Relaxed structures: MoAlB

The amount of W in MoAlB was varied, by putting it in place of one Mo atom in cells of 54, 30 and 12 atoms. In each cell the atoms and the lattice relaxed.

W substituting for Mo in MoAlB (Cmcm), 5.56% W, relaxed in r2SCAN:
{"group": "Amm2", "cell": {"a": 9.299, "b": 9.603, "c": 13.974}, "sites": [["Al", "2a", 0, 0, 0.0323], ["Al", "2b", 0.5, 0, 0.635], ["Al", "4c", 0.1669, 0, 0.6347], ["Al", "4c", 0.3335, 0, 0.0319], ["Al", "4d", 0, 0.1662, 0.5319], ["Al", "4e", 0.5, 0.1667, 0.1348], ["Al", "8f", 0.167, 0.1673, 0.1345], ["Al", "8f", 0.3337, 0.1665, 0.5319], ["B", "2a", 0, 0, 0.867], ["B", "2b", 0.5, 0, 0.7998], ["B", "4c", 0.1667, 0, 0.7999], ["B", "4c", 0.3333, 0, 0.867], ["B", "4d", 0, 0.1666, 0.3671], ["B", "4e", 0.5, 0.1667, 0.2997], ["B", "8f", 0.1665, 0.1665, 0.2996], ["B", "8f", 0.3333, 0.1666, 0.3668], ["Mo", "2b", 0.5, 0, 0.4225], ["Mo", "4c", 0.167, 0, 0.423], ["Mo", "4c", 0.333, 0, 0.2437], ["Mo", "4d", 0, 0.1664, 0.744], ["Mo", "4e", 0.5, 0.1667, 0.9227], ["Mo", "8f", 0.1667, 0.1668, 0.9229], ["Mo", "8f", 0.3332, 0.1667, 0.7439], ["W", "2a", 0, 0, 0.2446]]}

W substituting for Mo in MoAlB (Cmcm), 5.56% W, relaxed in PBEsol:
{"group": "Amm2", "cell": {"a": 9.282, "b": 9.552, "c": 13.964}, "sites": [["Al", "2a", 0, 0, 0.032], ["Al", "2b", 0.5, 0, 0.6353], ["Al", "4c", 0.1669, 0, 0.635], ["Al", "4c", 0.3335, 0, 0.0316], ["Al", "4d", 0, 0.1662, 0.5316], ["Al", "4e", 0.5, 0.1668, 0.1351], ["Al", "8f", 0.1671, 0.1674, 0.1347], ["Al", "8f", 0.3338, 0.1664, 0.5315], ["B", "2a", 0, 0, 0.8669], ["B", "2b", 0.5, 0, 0.8], ["B", "4c", 0.1667, 0, 0.8], ["B", "4c", 0.3333, 0, 0.8668], ["B", "4d", 0, 0.1668, 0.367], ["B", "4e", 0.5, 0.1667, 0.2998], ["B", "8f", 0.1666, 0.1666, 0.2997], ["B", "8f", 0.3333, 0.1667, 0.3667], ["Mo", "2b", 0.5, 0, 0.4222], ["Mo", "4c", 0.167, 0, 0.4226], ["Mo", "4c", 0.333, 0, 0.2441], ["Mo", "4d", 0, 0.1664, 0.7444], ["Mo", "4e", 0.5, 0.1667, 0.9224], ["Mo", "8f", 0.1667, 0.1668, 0.9226], ["Mo", "8f", 0.3333, 0.1666, 0.7443], ["W", "2a", 0, 0, 0.2448]]}

W substituting for Mo in MoAlB (Cmcm), 5.56% W, relaxed in r2SCAN+D3(BJ):
{"group": "Amm2", "cell": {"a": 9.26, "b": 9.562, "c": 13.903}, "sites": [["Al", "2a", 0, 0, 0.0326], ["Al", "2b", 0.5, 0, 0.6346], ["Al", "4c", 0.1669, 0, 0.6344], ["Al", "4c", 0.3335, 0, 0.0322], ["Al", "4d", 0, 0.1662, 0.5322], ["Al", "4e", 0.5, 0.1667, 0.1344], ["Al", "8f", 0.167, 0.1673, 0.1341], ["Al", "8f", 0.3337, 0.1665, 0.5322], ["B", "2a", 0, 0, 0.8672], ["B", "2b", 0.5, 0, 0.7996], ["B", "4c", 0.1667, 0, 0.7997], ["B", "4c", 0.3333, 0, 0.8672], ["B", "4d", 0, 0.1666, 0.3673], ["B", "4e", 0.5, 0.1667, 0.2995], ["B", "8f", 0.1666, 0.1665, 0.2994], ["B", "8f", 0.3333, 0.1667, 0.367], ["Mo", "2b", 0.5, 0, 0.4228], ["Mo", "4c", 0.167, 0, 0.4232], ["Mo", "4c", 0.333, 0, 0.2435], ["Mo", "4d", 0, 0.1664, 0.7438], ["Mo", "4e", 0.5, 0.1667, 0.923], ["Mo", "8f", 0.1667, 0.1668, 0.9231], ["Mo", "8f", 0.3333, 0.1666, 0.7437], ["W", "2a", 0, 0, 0.2443]]}

W substituting for Mo in MoAlB (Cmcm), 10% W, relaxed in r2SCAN:
30
Lattice="-3.2019 0 6.1962 -6.4032 0 -3.0978 -1.601 -6.9874 3.0981" pbc="T T T"
Mo -6.403 -1.252 -0.771
Mo -3.202 -1.252 -0.778
Mo -8.004 -5.738 0.775
Al -8.01 -2.779 0.774
Al -4.797 -2.779 0.773
Al -1.601 -2.776 0.775
B -8.002 -0.471 0.777
B -4.805 -0.471 0.776
B -1.601 -0.47 0.775
B -6.403 -6.518 2.324
B -3.202 -6.519 2.323
Al -6.403 -4.205 2.324
Al -3.199 -4.214 2.323
Mo -3.199 -1.251 2.324
W -6.403 -1.239 2.324
Mo -8.004 -5.732 3.87
Mo -4.803 -5.738 3.872
Al -8.01 -2.779 3.875
Al -4.797 -2.779 3.874
B -8.002 -0.471 3.872
B -4.805 -0.471 3.871
B -9.605 -6.515 5.422
B -6.404 -6.515 5.421
B -3.202 -6.519 5.422
Al -9.607 -4.211 5.424
Al -6.402 -4.211 5.42
Al -3.205 -4.214 5.423
Mo -3.204 -1.251 5.422
Mo -8.005 -5.732 6.974
Mo -4.803 -5.739 6.971

W substituting for Mo in MoAlB (Cmcm), 10% W, relaxed in PBEsol:
30
Lattice="-3.1845 0 6.1864 -6.3691 0 -3.0933 -1.5922 -6.9826 3.0932" pbc="T T T"
Mo -6.369 -1.246 -0.77
Mo -3.185 -1.246 -0.776
Mo -7.961 -5.739 0.774
Al -7.968 -2.773 0.771
Al -4.77 -2.773 0.77
Al -1.592 -2.77 0.773
B -7.96 -0.468 0.775
B -4.778 -0.468 0.774
B -1.592 -0.467 0.773
B -6.369 -6.515 2.32
B -3.185 -6.517 2.32
Al -6.369 -4.206 2.32
Al -3.182 -4.216 2.319
W -6.369 -1.235 2.32
Mo -3.182 -1.245 2.32
Mo -7.961 -5.733 3.864
Mo -4.777 -5.739 3.866
Al -7.968 -2.773 3.87
Al -4.77 -2.773 3.868
B -7.96 -0.468 3.866
B -4.779 -0.468 3.865
B -9.554 -6.512 5.414
B -6.368 -6.512 5.413
B -3.184 -6.517 5.413
Al -9.556 -4.213 5.415
Al -6.367 -4.213 5.411
Al -3.187 -4.216 5.415
Mo -3.187 -1.245 5.413
Mo -7.961 -5.733 6.963
Mo -4.777 -5.74 6.96

W substituting for Mo in MoAlB (Cmcm), 10% W, relaxed in r2SCAN+D3(BJ):
30
Lattice="-3.1881 0 6.1706 -6.3755 0 -3.085 -1.594 -6.9521 3.0853" pbc="T T T"
Mo -6.375 -1.249 -0.768
Mo -3.188 -1.249 -0.774
Mo -7.969 -5.705 0.772
Al -7.975 -2.769 0.771
Al -4.776 -2.77 0.769
Al -1.594 -2.767 0.771
B -7.967 -0.471 0.773
B -4.784 -0.471 0.772
B -1.594 -0.47 0.771
B -6.376 -6.482 2.314
B -3.188 -6.484 2.314
Al -6.376 -4.179 2.314
Al -3.185 -4.189 2.313
W -6.376 -1.237 2.314
Mo -3.186 -1.248 2.314
Mo -7.97 -5.699 3.854
Mo -4.783 -5.705 3.856
Al -7.976 -2.77 3.859
Al -4.776 -2.769 3.858
B -7.968 -0.471 3.856
B -4.784 -0.471 3.855
B -9.563 -6.479 5.4
B -6.376 -6.479 5.399
B -3.188 -6.484 5.4
Al -9.565 -4.186 5.401
Al -6.374 -4.186 5.398
Al -3.191 -4.189 5.4
Mo -3.19 -1.248 5.399
Mo -7.97 -5.699 6.945
Mo -4.782 -5.707 6.942

W substituting for Mo in MoAlB (Cmcm), 25% W, relaxed in r2SCAN:
12
Lattice="3.2036 0 3.0978 -3.2036 0 3.0978 1.6018 -6.9813 0" pbc="T T T"
Mo 1.602 -5.726 0.776
B 0 -6.511 2.323
B 3.204 -6.511 2.323
Al -0.002 -4.209 2.323
Al 3.205 -4.203 2.323
Mo -0.001 -1.253 2.323
Mo 1.602 -5.726 3.87
Al -1.602 -2.781 3.873
Al 1.602 -2.781 3.871
B -1.602 -0.473 3.872
B 1.602 -0.473 3.872
W 0 -1.242 5.421

W substituting for Mo in MoAlB (Cmcm), 25% W, relaxed in PBEsol:
12
Lattice="3.1888 0 3.0923 -3.1888 0 3.0923 1.5943 -6.9775 0" pbc="T T T"
Mo 1.595 -5.727 0.775
B 0.001 -6.509 2.319
B 3.188 -6.509 2.319
Al -0.001 -4.211 2.319
Al 3.19 -4.206 2.319
Mo -0.001 -1.247 2.319
Mo 1.595 -5.727 3.864
Al -1.594 -2.776 3.866
Al 1.594 -2.776 3.865
B -1.595 -0.469 3.865
B 1.594 -0.469 3.865
W 0 -1.238 5.412

W substituting for Mo in MoAlB (Cmcm), 25% W, relaxed in r2SCAN+D3(BJ):
12
Lattice="3.1897 0 3.086 -3.1897 0 3.086 1.5948 -6.9454 0" pbc="T T T"
Mo 1.595 -5.693 0.773
B 0 -6.475 2.315
B 3.19 -6.475 2.315
Al -0.002 -4.183 2.315
Al 3.191 -4.177 2.315
Mo -0.001 -1.25 2.315
Mo 1.595 -5.693 3.856
Al -1.595 -2.771 3.858
Al 1.595 -2.771 3.857
B -1.595 -0.473 3.858
B 1.595 -0.473 3.857
W 0 -1.24 5.401
